Relaxed structures: Hf4ZrFe5

In Hf4ZrFe5, every Hf atom was replaced by Sc or Ti. Each began in the structure of Hf4ZrFe5, and the atoms and the lattice relaxed within its symmetry.

Hf4ZrFe5 (P4/mmm), relaxed in PBEsol (GPAW):
{"group": "P4/mmm", "cell": {"a": 3.11, "c": 15.554}, "sites": [["Fe", "1d", 0.5, 0.5, 0.5], ["Fe", "2h", 0.5, 0.5, 0.101], ["Fe", "2h", 0.5, 0.5, 0.3005], ["Hf", "2g", 0, 0, 0.2006], ["Hf", "2g", 0, 0, 0.4002], ["Zr", "1a", 0, 0, 0]]}

Hf4ZrFe5 (P4/mmm), relaxed in LDA (our DFT code):
{"group": "P4/mmm", "cell": {"a": 3.071, "c": 15.362}, "sites": [["Fe", "1d", 0.5, 0.5, 0.5], ["Fe", "2h", 0.5, 0.5, 0.1017], ["Fe", "2h", 0.5, 0.5, 0.3008], ["Hf", "2g", 0, 0, 0.2009], ["Hf", "2g", 0, 0, 0.4003], ["Zr", "1a", 0, 0, 0]]}

Hf4ZrFe5 (P4/mmm), relaxed in HSE06 (our DFT code):
{"group": "P4/mmm", "cell": {"a": 3.139, "c": 15.697}, "sites": [["Fe", "1d", 0.5, 0.5, 0.5], ["Fe", "2h", 0.5, 0.5, 0.1012], ["Fe", "2h", 0.5, 0.5, 0.3006], ["Hf", "2g", 0, 0, 0.2006], ["Hf", "2g", 0, 0, 0.4002], ["Zr", "1a", 0, 0, 0]]}

Sc4ZrFe5 (P4/mmm), spin-polarized, relaxed in LDA (our DFT code):
{"group": "P4/mmm", "cell": {"a": 3.052, "c": 15.222}, "sites": [["Fe", "1d", 0.5, 0.5, 0.5], ["Fe", "2h", 0.5, 0.5, 0.0986], ["Fe", "2h", 0.5, 0.5, 0.3023], ["Sc", "2g", 0, 0, 0.2018], ["Sc", "2g", 0, 0, 0.4003], ["Zr", "1a", 0, 0, 0]]}

Sc4ZrFe5 (P4/mmm), spin-polarized, relaxed in HSE06 (our DFT code) (doubtful):
{"group": "P4/mmm", "cell": {"a": 3.429, "c": 15.845}, "sites": [["Fe", "1d", 0.5, 0.5, 0.5], ["Fe", "2h", 0.5, 0.5, 0.0889], ["Fe", "2h", 0.5, 0.5, 0.3017], ["Sc", "2g", 0, 0, 0.1992], ["Sc", "2g", 0, 0, 0.3999], ["Zr", "1a", 0, 0, 0]]}

Ti4ZrFe5 (P4/mmm), relaxed in LDA (our DFT code):
{"group": "P4/mmm", "cell": {"a": 2.922, "c": 14.726}, "sites": [["Fe", "1d", 0.5, 0.5, 0.5], ["Fe", "2h", 0.5, 0.5, 0.1134], ["Fe", "2h", 0.5, 0.5, 0.306], ["Ti", "2g", 0, 0, 0.2072], ["Ti", "2g", 0, 0, 0.4024], ["Zr", "1a", 0, 0, 0]]}

Ti4ZrFe5 (P4/mmm), relaxed in HSE06 (our DFT code):
{"group": "P4/mmm", "cell": {"a": 2.977, "c": 14.927}, "sites": [["Fe", "1d", 0.5, 0.5, 0.5], ["Fe", "2h", 0.5, 0.5, 0.1109], ["Fe", "2h", 0.5, 0.5, 0.3051], ["Ti", "2g", 0, 0, 0.2065], ["Ti", "2g", 0, 0, 0.4022], ["Zr", "1a", 0, 0, 0]]}

Ti4ZrFe5 (P4/mmm), held on the lattice of Hf4ZrFe5, spin-polarized, relaxed in PBEsol (GPAW):
{"group": "P4/mmm", "cell": {"a": 3.11, "c": 15.554}, "sites": [["Fe", "1d", 0.5, 0.5, 0.5], ["Fe", "2h", 0.5, 0.5, 0.1117], ["Fe", "2h", 0.5, 0.5, 0.3055], ["Ti", "2g", 0, 0, 0.2067], ["Ti", "2g", 0, 0, 0.4023], ["Zr", "1a", 0, 0, 0]]}

Ti4ZrFe5 (P4/mmm), held on the lattice of Hf4ZrFe5, spin-polarized, relaxed in LDA (our DFT code):
{"group": "P4/mmm", "cell": {"a": 3.071, "c": 15.362}, "sites": [["Fe", "1d", 0.5, 0.5, 0.5], ["Fe", "2h", 0.5, 0.5, 0.113], ["Fe", "2h", 0.5, 0.5, 0.306], ["Ti", "2g", 0, 0, 0.2071], ["Ti", "2g", 0, 0, 0.4024], ["Zr", "1a", 0, 0, 0]]}
